Crystal record: Ga5AlN5P (P3m1)

The starting structure is that of GaN (P6_3mc), with 1/6 of the Ga replaced by Al and 1/6 of the N replaced by P in one ordered arrangement.

We optimised the atoms and lattice with plane-wave PBEsol in VASP, keeping the symmetry. For comparison we relaxed it with the machine-learned potential PET-OMAD-S.

Computing times, on virtual CPUs of a shared server
Method | k-points | One run
PBEsol (VASP) | 11×11×2 | not given
r2SCAN+D3(BJ) (GPAW) | 11×11×2 | 10 min on 2 CPUs
PET-OMAD-S | n/a | under 1 s on 1 CPU
One run is the wall time to compute the 12-atom cell from scratch, at fixed geometry with those k-points, plus any analysis of its bands, orbitals and charges, which differs between methods.

The density of states is a broadened average over interpolated bands, and can be 20% or more from the value at the Fermi level itself. The formation energy's elemental references include orthorhombic P.

The crystal is trigonal (P3m1). Its primitive cell in POSCAR format:
Ga5AlN5P
1.0
3.2596 0 0
-1.6298 2.8229 0
0 0 16.2173
N Al P Ga
5 1 1 5
Direct
0 0 0.2887
0.6667 0.3333 0.138
0 0 0.6058
0.6667 0.3333 0.4475
0 0 0.9795
0 0 0.1717
0.6667 0.3333 0.7883
0.6667 0.3333 0.3265
0 0 0.4844
0.6667 0.3333 0.6427
0 0 0.8598
0.6667 0.3333 0.0171

At 0 K, PET-OMAD-S finds no imaginary vibration in a supercell of 48 atoms.

Method | Formation energy (eV/atom) | Volume per atom (Å³) | Bulk modulus (GPa) | Density of states within 0.4 eV of E_F (states/eV per atom)
PBEsol | −0.587 | 12.44 | n/a | 0.05
PET-OMAD-S | −0.591 | 12.40 | 155 | n/a

It has no band gap in PBEsol.